Relaxed structures from a DFT study of Ce on Li's site in LiNbO3 (R3c)

They can include metastable forms and reference structures, such as a clean host or a free molecule. Learned potentials proposed many of the starting structures, and made any amorphous part.

A periodic cell (CeLi37Nb38O114, charge +3), relaxed in r2SCAN:
190
Lattice="7.7065 10.3818 4.6279 12.8441 -1.4831 -4.6279 -5.1376 11.8649 -4.6279" pbc="T T T"
O 8.302 8.952 -7.827
O 6.167 10.58 -7.825
O 8.643 11.615 -7.826
Li 5.136 8.93 -6.988
Li 10.245 8.884 -6.989
Li 7.732 13.331 -6.988
Nb 7.705 10.381 -6.266
Nb 10.296 5.938 -6.222
Nb 2.561 10.359 -6.222
Nb 10.258 14.847 -6.222
O 12.137 3.102 -5.373
O 6.804 5.758 -5.364
O 4.445 7.462 -5.355
O 9.576 7.486 -5.391
O 6.702 9.026 -5.429
O 11.864 9.018 -5.355
O -0.817 10.184 -5.374
O 4.261 10.21 -5.391
O 9.381 10.192 -5.43
O 7.032 11.928 -5.429
O 12.159 11.914 -5.364
O 9.277 13.45 -5.391
O 4.151 13.473 -5.363
O 6.806 14.666 -5.356
O 11.794 17.86 -5.373
O 9.279 4.583 -5.347
O 11.959 5.783 -5.35
O 1.594 8.997 -5.35
O 1.895 11.919 -5.347
O 11.94 14.645 -5.347
O 9.561 16.366 -5.349
Li 10.266 3.016 -4.636
Li 2.567 7.407 -4.614
Li 7.695 7.431 -4.63
Li 12.85 7.42 -4.613
Li 0.044 11.846 -4.636
Li 10.265 11.849 -4.631
Li 5.154 11.865 -4.63
Li 7.697 16.319 -4.614
Li 12.803 16.283 -4.636
Nb 10.143 0.128 -3.946
Nb 7.725 4.466 -3.924
Nb 12.84 4.462 -3.906
Nb 0.009 8.893 -3.907
Nb 5.135 8.909 -3.932
Nb 10.263 8.893 -3.933
Nb 2.571 13.32 -3.924
Nb 7.713 13.342 -3.933
Nb -2.395 13.396 -3.946
Nb 12.816 13.357 -3.924
Nb 15.364 17.62 -3.946
Nb 10.263 17.79 -3.906
O 5.81 1.548 -3.056
O 13.845 3.085 -3.057
O 6.019 4.286 -3.058
O 3.255 5.985 -3.061
O 13.526 6.008 -3.055
O 1.005 7.528 -3.055
O 11.258 7.546 -3.056
O 6.143 7.556 -3.067
O -1.686 8.713 -3.058
O 3.47 8.723 -3.056
O 8.589 8.73 -3.057
O 13.736 8.728 -3.061
O 5.831 10.442 -3.057
O 10.932 10.443 -3.067
O 8.694 11.973 -3.057
O 13.826 11.971 -3.059
O 6.037 13.147 -3.067
O 16.301 13.159 -3.057
O 3.267 14.889 -3.059
O 8.384 14.877 -3.055
O 1.001 16.439 -3.057
O 6.121 16.433 -3.061
O 8.582 17.611 -3.055
O 10.954 19.349 -3.058
O 8.545 -0.144 -3.03
O 10.956 1.578 -3.04
O 3.542 3.078 -3.04
O 8.69 3.095 -3.047
O 11.165 4.285 -3.038
O 8.392 5.998 -3.042
O 0.693 10.433 -3.039
O 16.111 10.429 -3.041
O -1.546 11.968 -3.041
O 3.564 11.978 -3.042
O 0.901 13.172 -3.048
O 11.156 13.17 -3.042
O -1.833 14.917 -3.03
O 13.522 14.879 -3.048
O 11.254 16.428 -3.038
O 16.401 16.374 -3.031
O 3.46 17.639 -3.04
O 13.703 17.6 -3.041
Li 7.675 1.506 -2.279
Li 15.339 5.892 -2.322
Li -0.001 6.015 -2.322
Li 5.144 5.97 -2.318
Li 10.278 5.951 -2.329
Li 2.58 10.369 -2.329
Li 7.705 10.381 -2.333
Li 12.805 10.37 -2.318
Li 0.033 14.845 -2.279
Li 5.165 14.804 -2.318
Li 10.255 14.826 -2.329
Li 15.406 14.795 -2.28
Li 7.776 19.238 -2.322
Nb 0.064 3.171 -1.72
Nb 17.77 7.371 -1.719
Nb 5.28 20.603 -1.72
Nb 5.182 3.018 -1.645
Nb 10.284 2.959 -1.607
Nb 2.563 7.42 -1.609
Nb 7.703 7.422 -1.607
Nb 12.84 7.41 -1.609
Nb -0.013 11.858 -1.607
Nb 5.143 11.862 -1.607
Nb 10.268 11.859 -1.608
Nb 15.343 11.879 -1.645
Nb 2.589 16.247 -1.646
Nb 7.71 16.314 -1.609
Nb 12.842 16.327 -1.607
O 2.106 0.057 -0.788
O 11.843 6.05 -0.75
O 4.244 7.223 -0.754
O 1.885 8.964 -0.75
O 12.171 8.965 -0.754
O 19.444 10.699 -0.789
O 6.699 14.958 -0.754
O 9.387 16.132 -0.751
O 1.562 20.392 -0.788
O 4.188 1.631 -0.729
O 1.623 2.76 -0.714
O 6.824 2.79 -0.743
O 4.44 4.511 -0.741
O 9.564 4.523 -0.74
O 1.569 6.057 -0.738
O 6.709 6.059 -0.745
O 14.518 7.231 -0.738
O 9.376 7.261 -0.726
O 17.346 8.926 -0.714
O 7.011 8.959 -0.708
O 4.167 10.495 -0.726
O 9.284 10.492 -0.708
O 14.421 10.49 -0.741
O 1.7 11.701 -0.74
O 6.82 11.694 -0.708
O 11.947 11.682 -0.745
O 17.041 11.713 -0.728
O 4.459 13.406 -0.745
O 9.572 13.39 -0.726
O 14.721 13.416 -0.742
O 1.57 14.941 -0.743
O 11.85 14.922 -0.74
O 4.253 16.145 -0.741
O 1.884 17.802 -0.729
O 7.026 17.858 -0.738
O 4.144 19.46 -0.714
Li 5.12 8.858 -0.072
Li 10.318 8.905 -0.074
Li 7.677 13.384 -0.073
Li 2.553 4.485 0.018
Li 7.676 4.45 -0.011
Li 15.387 8.87 0.018
Li 12.855 13.324 -0.011
Li 2.581 13.371 -0.01
Li 5.173 17.791 0.018
Nb 5.12 5.914 0.692
Nb 10.236 5.856 0.652
Nb 7.704 10.381 0.683
Nb 12.865 10.377 0.692
Nb 2.519 10.451 0.652
Nb 10.356 14.837 0.652
Nb 5.127 14.854 0.691
O 10.998 7.449 1.537
O 5.783 7.484 1.54
O 3.518 8.996 1.537
O 11.174 10.167 1.541
O 6.156 13.495 1.54
O 8.597 14.701 1.536
O 3.449 5.752 1.585
O 13.842 9.012 1.585
O 5.823 16.382 1.584
O 8.656 9.072 1.714
O 6.094 10.212 1.713
O 8.363 11.861 1.713
Li 7.643 7.4 2.281
Li 10.318 11.819 2.281
Li 5.153 11.926 2.28
Ce 7.701 10.385 4.216

A periodic cell (CeLi37Nb38O114, charge +1), relaxed in r2SCAN:
190
Lattice="7.7065 10.3818 4.6279 12.8441 -1.4831 -4.6279 -5.1376 11.8649 -4.6279" pbc="T T T"
O 8.349 8.957 -7.808
O 6.158 10.542 -7.807
O 8.627 11.645 -7.809
Li 5.147 8.921 -6.974
Li 10.26 8.893 -6.972
Li 7.728 13.329 -6.978
Nb 7.712 10.382 -6.301
Nb 10.292 5.936 -6.213
Nb 2.572 10.368 -6.211
Nb 10.269 14.838 -6.212
O 12.16 3.124 -5.355
O 9.572 7.486 -5.374
O 6.713 9.035 -5.42
O -0.793 10.162 -5.354
O 4.273 10.22 -5.374
O 9.38 10.191 -5.424
O 7.046 11.924 -5.424
O 9.291 13.44 -5.372
O 11.77 17.859 -5.356
O 9.291 4.574 -5.332
O 6.815 5.765 -5.342
O 11.959 5.795 -5.338
O 4.455 7.465 -5.337
O 1.617 8.995 -5.338
O 11.869 9.019 -5.337
O 1.892 11.915 -5.333
O 12.16 11.913 -5.343
O 4.16 13.464 -5.342
O 6.811 14.664 -5.334
O 11.951 14.654 -5.334
O 9.56 16.353 -5.338
Li 10.293 2.99 -4.63
Li 2.577 7.409 -4.6
Li 7.697 7.434 -4.619
Li 12.855 7.415 -4.601
Li 0.03 11.848 -4.617
Li 10.272 11.843 -4.618
Li 5.168 11.866 -4.617
Li 7.706 16.318 -4.601
Li 12.819 16.309 -4.621
Nb 10.192 0.082 -3.909
Nb 12.833 4.441 -3.909
Nb 7.728 4.461 -3.91
Nb 0.01 8.909 -3.903
Nb 5.146 8.916 -3.926
Nb 10.261 8.893 -3.927
Nb 2.58 13.326 -3.909
Nb 7.724 13.334 -3.926
Nb -2.446 13.382 -3.908
Nb 12.83 13.357 -3.911
Nb 15.389 17.677 -3.909
Nb 10.292 17.788 -3.907
O 6.028 4.292 -3.05
O 13.521 6.012 -3.05
O 6.152 7.561 -3.053
O 13.729 8.732 -3.051
O 10.933 10.444 -3.053
O 13.826 11.971 -3.051
O 6.047 13.141 -3.051
O 8.587 17.599 -3.053
O 8.551 -0.145 -3.018
O 5.817 1.547 -3.043
O 10.955 1.572 -3.011
O 3.554 3.078 -3.025
O 8.688 3.095 -3.019
O 13.845 3.086 -3.035
O 11.167 4.285 -3.014
O 3.273 5.995 -3.049
O 8.401 5.999 -3.026
O 1.02 7.53 -3.049
O 11.248 7.547 -3.041
O -1.672 8.72 -3.035
O 3.486 8.736 -3.042
O 8.589 8.737 -3.037
O 0.706 10.433 -3.014
O 5.847 10.443 -3.037
O 16.115 10.432 -3.026
O -1.542 11.976 -3.01
O 3.57 11.973 -3.023
O 8.695 11.966 -3.035
O 0.91 13.17 -3.027
O 11.163 13.172 -3.028
O 16.309 13.159 -3.043
O -1.824 14.914 -3.014
O 3.28 14.88 -3.048
O 8.397 14.863 -3.041
O 13.531 14.875 -3.022
O 1.009 16.435 -3.043
O 6.13 16.421 -3.049
O 11.262 16.424 -3.015
O 16.409 16.372 -3.018
O 3.465 17.63 -3.024
O 13.721 17.6 -3.008
O 10.962 19.341 -3.037
Li 7.69 1.497 -2.276
Li 10.281 5.943 -2.306
Li 15.35 5.892 -2.311
Li 0.001 6.002 -2.303
Li 5.151 5.966 -2.304
Li 2.585 10.374 -2.303
Li 7.705 10.38 -2.315
Li 12.816 10.371 -2.304
Li 0.033 14.839 -2.275
Li 5.17 14.807 -2.3
Li 10.27 14.825 -2.303
Li 15.416 14.804 -2.276
Li 7.777 19.243 -2.31
Nb 0.084 3.129 -1.696
Nb 17.802 7.395 -1.697
Nb 5.259 20.616 -1.693
Nb 5.187 3.004 -1.617
Nb 10.287 2.957 -1.591
Nb 2.563 7.424 -1.603
Nb 7.712 7.417 -1.596
Nb 12.848 7.397 -1.606
Nb -0.003 11.861 -1.591
Nb 5.144 11.862 -1.594
Nb 10.279 11.862 -1.596
Nb 15.363 11.881 -1.618
Nb 2.588 16.259 -1.616
Nb 7.73 16.322 -1.603
Nb 12.852 16.323 -1.59
O 2.207 0.078 -0.759
O 4.251 7.222 -0.751
O 12.18 8.961 -0.751
O 19.389 10.771 -0.753
O 6.708 14.963 -0.75
O 1.535 20.295 -0.756
O 4.221 1.656 -0.682
O 1.664 2.801 -0.687
O 6.846 2.794 -0.732
O 4.448 4.52 -0.736
O 9.57 4.523 -0.723
O 6.715 6.046 -0.738
O 11.84 6.046 -0.74
O 1.59 6.067 -0.715
O 14.512 7.236 -0.72
O 9.378 7.265 -0.705
O 7.011 8.943 -0.662
O 17.307 8.933 -0.687
O 1.894 8.974 -0.742
O 4.179 10.495 -0.703
O 9.309 10.495 -0.662
O 14.419 10.485 -0.738
O 1.709 11.7 -0.723
O 6.815 11.709 -0.656
O 11.965 11.688 -0.739
O 17.012 11.721 -0.683
O 4.458 13.412 -0.737
O 9.58 13.386 -0.705
O 14.716 13.425 -0.731
O 1.575 14.924 -0.734
O 11.856 14.924 -0.721
O 4.269 16.138 -0.735
O 9.405 16.129 -0.742
O 1.899 17.763 -0.679
O 7.035 17.847 -0.72
O 4.169 19.419 -0.686
Li 2.572 4.478 0.036
Li 7.693 4.451 0.013
Li 5.106 8.836 -0.043
Li 10.347 8.894 -0.038
Li 15.391 8.88 0.034
Li 12.857 13.332 0.013
Li 2.585 13.363 0.012
Li 7.682 13.415 -0.044
Li 5.171 17.786 0.034
Nb 5.126 5.913 0.7
Nb 10.256 5.865 0.68
Nb 2.53 10.434 0.682
Nb 7.71 10.38 0.665
Nb 12.872 10.373 0.697
Nb 10.347 14.84 0.684
Nb 5.138 14.854 0.701
O 11.006 7.449 1.545
O 5.784 7.483 1.536
O 3.517 8.989 1.545
O 11.184 10.16 1.535
O 6.168 13.501 1.537
O 8.601 14.712 1.545
O 3.453 5.747 1.593
O 13.852 9.01 1.594
O 5.828 16.386 1.595
O 8.666 9.079 1.795
O 6.104 10.206 1.792
O 8.363 11.859 1.796
Li 7.637 7.377 2.309
Li 10.356 11.816 2.31
Li 5.145 11.948 2.308
Ce 7.709 10.38 3.936

A periodic cell (CeLi37Nb38O114, charge -1), relaxed in r2SCAN:
190
Lattice="7.7065 10.3818 4.6279 12.8441 -1.4831 -4.6279 -5.1376 11.8649 -4.6279" pbc="T T T"
O 8.355 8.962 -7.782
O 6.151 10.535 -7.793
O 8.615 11.649 -7.794
Li 5.16 8.918 -6.97
Li 10.258 8.894 -6.959
Li 7.724 13.325 -6.977
Nb 7.714 10.387 -6.302
Nb 10.28 5.936 -6.219
Nb 2.568 10.371 -6.215
Nb 10.267 14.843 -6.223
O 9.564 7.483 -5.364
O 6.71 9.041 -5.41
O 4.271 10.228 -5.365
O 9.373 10.197 -5.406
O 7.04 11.923 -5.411
O 9.297 13.438 -5.367
O 12.152 3.12 -5.329
O 9.299 4.563 -5.312
O 6.803 5.751 -5.305
O 11.954 5.791 -5.322
O 4.446 7.472 -5.323
O 1.614 8.991 -5.338
O 11.854 9.018 -5.334
O -0.796 10.157 -5.346
O 1.88 11.907 -5.318
O 12.143 11.924 -5.334
O 4.15 13.463 -5.318
O 6.798 14.656 -5.311
O 11.952 14.666 -5.325
O 9.556 16.348 -5.331
O 11.762 17.858 -5.334
Li 10.289 2.977 -4.622
Li 2.566 7.407 -4.59
Li 7.689 7.438 -4.612
Li 12.86 7.422 -4.595
Li 0.015 11.847 -4.619
Li 10.268 11.847 -4.609
Li 5.166 11.875 -4.614
Li 7.709 16.331 -4.598
Li 12.83 16.332 -4.627
Nb 10.181 0.073 -3.909
Nb 12.822 4.438 -3.919
Nb 7.732 4.47 -3.912
Nb 0.002 8.93 -3.909
Nb 5.141 8.921 -3.925
Nb 10.271 8.889 -3.934
Nb 2.574 13.341 -3.924
Nb -2.449 13.385 -3.916
Nb 7.73 13.351 -3.937
Nb 12.838 13.372 -3.919
Nb 15.413 17.69 -3.92
Nb 10.314 17.789 -3.921
O 8.533 -0.137 -3.004
O 5.817 1.543 -3.036
O 10.941 1.555 -2.981
O 3.549 3.072 -3.007
O 8.683 3.085 -3.002
O 13.847 3.087 -3.027
O 6.039 4.281 -3.02
O 11.165 4.282 -2.992
O 3.272 5.999 -3.036
O 8.408 5.995 -3.008
O 13.519 6.004 -3.03
O 1.023 7.534 -3.05
O 11.237 7.541 -3.033
O 6.146 7.565 -3.045
O -1.669 8.715 -3.022
O 3.484 8.749 -3.033
O 8.586 8.735 -3.032
O 13.731 8.709 -3.033
O 0.708 10.436 -3
O 5.844 10.446 -3.027
O 10.936 10.436 -3.035
O 16.117 10.434 -3.016
O -1.56 11.971 -2.997
O 3.552 11.972 -3.012
O 8.697 11.968 -3.028
O 13.825 11.978 -3.049
O 6.069 13.135 -3.017
O 0.904 13.165 -3.005
O 11.165 13.176 -3.026
O 16.311 13.163 -3.039
O -1.819 14.914 -3.006
O 3.278 14.874 -3.03
O 8.408 14.859 -3.032
O 13.539 14.873 -3.008
O 1.007 16.443 -3.045
O 6.13 16.412 -3.044
O 11.263 16.413 -2.994
O 16.405 16.359 -2.99
O 3.462 17.634 -3.016
O 8.591 17.584 -3.04
O 13.746 17.584 -2.965
O 10.966 19.337 -3.023
Li 7.678 1.506 -2.27
Li 10.29 5.942 -2.299
Li 15.366 5.898 -2.3
Li 0 5.994 -2.313
Li 5.15 5.969 -2.295
Li 2.576 10.378 -2.291
Li 7.712 10.394 -2.332
Li 12.826 10.357 -2.307
Li 0.04 14.848 -2.279
Li 5.18 14.808 -2.289
Li 10.278 14.828 -2.3
Li 15.414 14.803 -2.266
Li 7.777 19.243 -2.313
Nb 0.082 3.117 -1.691
Nb 17.811 7.423 -1.703
Nb 5.227 20.61 -1.697
Nb 5.16 3.012 -1.626
Nb 10.273 2.962 -1.601
Nb 2.553 7.42 -1.61
Nb 7.715 7.428 -1.596
Nb 12.862 7.407 -1.617
Nb -0.013 11.883 -1.593
Nb 5.12 11.884 -1.617
Nb 10.289 11.871 -1.611
Nb 15.36 11.879 -1.617
Nb 2.597 16.275 -1.621
Nb 7.73 16.335 -1.609
Nb 12.847 16.335 -1.595
O 2.186 0.066 -0.74
O 4.216 1.641 -0.676
O 1.665 2.8 -0.665
O 6.819 2.782 -0.708
O 4.438 4.52 -0.726
O 9.552 4.517 -0.712
O 11.829 6.05 -0.738
O 1.592 6.065 -0.706
O 6.704 6.052 -0.735
O 4.246 7.232 -0.743
O 14.499 7.237 -0.688
O 9.376 7.272 -0.695
O 17.283 8.935 -0.656
O 1.885 8.971 -0.736
O 12.171 8.965 -0.744
O 4.157 10.497 -0.687
O 9.303 10.513 -0.658
O 14.421 10.48 -0.735
O 19.371 10.776 -0.725
O 1.678 11.706 -0.695
O 11.971 11.686 -0.727
O 17.006 11.729 -0.674
O 4.445 13.425 -0.731
O 9.577 13.381 -0.698
O 14.715 13.419 -0.722
O 1.572 14.933 -0.735
O 11.86 14.914 -0.711
O 6.705 14.958 -0.749
O 4.269 16.15 -0.727
O 9.4 16.128 -0.727
O 1.893 17.762 -0.669
O 7.028 17.838 -0.707
O 1.512 20.291 -0.702
O 7.009 8.933 -0.636
O 6.759 11.679 -0.612
O 4.181 19.395 -0.645
Li 5.099 8.857 -0.052
Li 10.346 8.902 -0.059
Li 7.681 13.401 -0.057
Li 2.569 4.481 0.048
Li 7.677 4.451 0.004
Li 15.384 8.881 0.05
Li 12.862 13.335 0.012
Li 2.574 13.372 0.012
Li 5.175 17.779 0.054
Nb 5.127 5.924 0.698
Nb 10.263 5.862 0.67
Nb 2.554 10.434 0.668
Nb 7.721 10.395 0.66
Nb 12.866 10.375 0.698
Nb 10.346 14.844 0.673
Nb 5.141 14.852 0.698
O 3.453 5.752 1.595
O 11.008 7.439 1.559
O 5.78 7.481 1.558
O 3.507 8.984 1.569
O 13.85 9.006 1.593
O 11.187 10.161 1.551
O 6.159 13.502 1.553
O 8.606 14.692 1.553
O 5.833 16.384 1.599
O 8.658 9.061 1.831
O 6.108 10.21 1.832
O 8.366 11.855 1.815
Li 7.628 7.382 2.307
Li 10.348 11.813 2.321
Li 5.148 11.952 2.311
Ce 7.691 10.381 3.95

A periodic cell (CeLi37Nb38O114, charge -2, atomic moments summing to 0.9 μB), relaxed in r2SCAN:
190
Lattice="7.7065 10.3818 4.6279 12.8441 -1.4831 -4.6279 -5.1376 11.8649 -4.6279" pbc="T T T"
O 8.358 8.951 -7.752
O 6.141 10.53 -7.758
O 8.614 11.64 -7.75
Li 7.727 13.324 -6.95
Li 5.158 8.919 -6.949
Li 10.258 8.898 -6.94
Nb 7.716 10.392 -6.278
Nb 10.284 5.932 -6.211
Nb 2.57 10.376 -6.202
Nb 10.274 14.839 -6.211
O 9.562 7.474 -5.351
O 6.708 9.033 -5.394
O 4.27 10.233 -5.35
O 9.373 10.193 -5.378
O 7.035 11.919 -5.385
O 9.296 13.439 -5.356
O 12.143 3.127 -5.32
O 9.3 4.558 -5.31
O 6.805 5.754 -5.293
O 11.954 5.794 -5.315
O 4.444 7.468 -5.31
O 1.619 8.993 -5.325
O 11.859 9.01 -5.306
O -0.784 10.162 -5.316
O 1.875 11.904 -5.306
O 12.146 11.936 -5.315
O 4.153 13.455 -5.31
O 6.805 14.654 -5.308
O 11.952 14.676 -5.307
O 9.553 16.346 -5.319
O 11.763 17.849 -5.329
Li 10.286 2.976 -4.605
Li 2.551 7.399 -4.578
Li 7.691 7.438 -4.606
Li 12.869 7.415 -4.581
Li 10.271 11.849 -4.599
Li 0.011 11.85 -4.602
Li 5.163 11.875 -4.6
Li 7.698 16.333 -4.58
Li 12.827 16.332 -4.611
Nb 10.191 0.07 -3.895
Nb 12.816 4.427 -3.911
Nb 7.732 4.466 -3.91
Nb -0.004 8.95 -3.905
Nb 5.138 8.916 -3.917
Nb 10.281 8.885 -3.926
Nb -2.448 13.391 -3.913
Nb 2.575 13.352 -3.916
Nb 7.728 13.355 -3.921
Nb 12.838 13.369 -3.905
Nb 15.403 17.696 -3.907
Nb 10.316 17.791 -3.914
O 8.53 -0.14 -2.997
O 5.817 1.541 -3.027
O 10.948 1.545 -2.961
O 3.545 3.073 -2.994
O 8.688 3.08 -2.994
O 13.84 3.085 -3.013
O 6.048 4.283 -3.007
O 11.156 4.284 -2.979
O 3.265 6.003 -3.033
O 8.419 5.983 -3.001
O 13.515 6.001 -3.021
O 1.024 7.541 -3.035
O 11.239 7.533 -3.012
O 6.142 7.564 -3.024
O -1.672 8.717 -3.009
O 8.593 8.726 -3.016
O 13.738 8.704 -3.011
O 3.485 8.752 -3.018
O 0.714 10.438 -2.973
O 5.847 10.441 -3.012
O 10.936 10.43 -3.014
O 16.124 10.433 -2.996
O -1.56 11.982 -2.951
O 3.55 11.971 -3.002
O 8.699 11.969 -3.02
O 13.819 11.977 -3.031
O 6.061 13.145 -3.013
O 0.916 13.164 -2.976
O 11.167 13.19 -3.013
O 16.301 13.163 -3.031
O -1.813 14.925 -2.988
O 3.281 14.882 -3.018
O 8.412 14.858 -3.016
O 13.542 14.879 -2.996
O 1.004 16.439 -3.032
O 6.145 16.414 -3.035
O 11.263 16.414 -2.981
O 16.403 16.362 -2.987
O 3.461 17.642 -3
O 8.6 17.588 -3.017
O 13.742 17.594 -2.956
O 10.966 19.336 -3.01
Li 7.679 1.506 -2.258
Li 10.295 5.943 -2.28
Li 15.362 5.891 -2.295
Li -0.001 6.003 -2.303
Li 5.138 5.966 -2.283
Li 2.573 10.375 -2.282
Li 7.717 10.384 -2.33
Li 12.827 10.352 -2.292
Li 0.04 14.845 -2.268
Li 5.185 14.823 -2.292
Li 10.267 14.838 -2.286
Li 15.414 14.805 -2.259
Li 7.779 19.249 -2.287
Nb 0.084 3.12 -1.697
Nb 17.81 7.427 -1.693
Nb 5.222 20.608 -1.697
Nb 5.149 3.012 -1.625
Nb 10.271 2.965 -1.587
Nb 2.546 7.414 -1.606
Nb 7.711 7.41 -1.602
Nb 12.859 7.404 -1.611
Nb -0.023 11.887 -1.59
Nb 5.118 11.881 -1.608
Nb 10.292 11.87 -1.604
Nb 15.366 11.875 -1.608
Nb 2.592 16.281 -1.611
Nb 7.708 16.345 -1.608
Nb 12.843 16.331 -1.586
O 2.229 0.064 -0.697
O 6.817 2.775 -0.691
O 4.428 4.519 -0.718
O 9.549 4.495 -0.676
O 6.701 6.04 -0.722
O 11.828 6.043 -0.726
O 1.59 6.064 -0.689
O 4.247 7.227 -0.737
O 14.495 7.234 -0.67
O 9.383 7.258 -0.675
O 1.891 8.968 -0.721
O 12.168 8.961 -0.731
O 4.165 10.491 -0.675
O 14.42 10.479 -0.725
O 19.357 10.777 -0.71
O 1.672 11.703 -0.656
O 11.975 11.686 -0.715
O 16.998 11.736 -0.651
O 4.437 13.428 -0.718
O 9.576 13.39 -0.68
O 14.713 13.418 -0.713
O 1.572 14.936 -0.722
O 11.873 14.915 -0.69
O 6.7 14.956 -0.734
O 9.389 16.118 -0.719
O 4.265 16.159 -0.718
O 1.884 17.759 -0.653
O 7.026 17.84 -0.685
O 1.516 20.292 -0.697
O 4.229 1.65 -0.645
O 1.643 2.789 -0.626
O 7.039 8.917 -0.621
O 17.281 8.928 -0.633
O 9.306 10.538 -0.629
O 6.762 11.694 -0.614
O 4.167 19.405 -0.639
Li 10.334 8.915 -0.062
Li 7.678 13.405 -0.057
Li 7.674 4.447 0.017
Li 5.11 8.843 -0.048
Li 12.862 13.332 0.027
Li 2.569 13.372 0.022
Li 2.565 4.472 0.065
Li 15.388 8.883 0.069
Li 5.169 17.789 0.068
Nb 5.125 5.921 0.701
Nb 10.258 5.888 0.676
Nb 2.552 10.439 0.673
Nb 7.706 10.386 0.657
Nb 12.865 10.373 0.707
Nb 5.135 14.85 0.701
Nb 10.336 14.842 0.666
O 3.448 5.752 1.604
O 11.031 7.428 1.592
O 5.78 7.472 1.567
O 3.508 8.978 1.582
O 13.849 9.005 1.605
O 11.189 10.161 1.566
O 6.15 13.507 1.566
O 8.609 14.71 1.585
O 5.829 16.383 1.607
O 8.664 9.082 1.847
O 6.099 10.204 1.854
O 8.354 11.858 1.856
Li 7.633 7.396 2.318
Li 10.336 11.812 2.326
Li 5.158 11.95 2.33
Ce 7.717 10.394 4.02
